Relaxed structures: BiPTa2O4Se4

In BiPTa2O4Se4, every Se atom was replaced by S or Te. Each began in the structure of BiPTa2O4Se4, and the atoms and the lattice relaxed within its symmetry.

BiPTa2O4Te4 (Cm), held on the lattice of BiPTa2O4Se4, relaxed in PBEsol (VASP):
{"group": "Cm", "cell": {"a": 11.45, "b": 6.841, "c": 7.175, "beta": 119.64}, "sites": [["Bi", "2a", 0.0269, 0, 0.4598], ["O", "2a", 0.26, 0.5, 0.8199], ["O", "2a", 0.2674, 0, 0.8386], ["O", "4b", 0.4649, 0.2604, 0.1879], ["P", "2a", 0.4813, 0, 0.5202], ["Ta", "4b", 0.291, 0.2558, 0.9761], ["Te", "2a", 0.2341, 0.5, 0.2455], ["Te", "2a", 0.236, 0, 0.2458], ["Te", "4b", 0.4912, 0.2569, 0.7711]]}
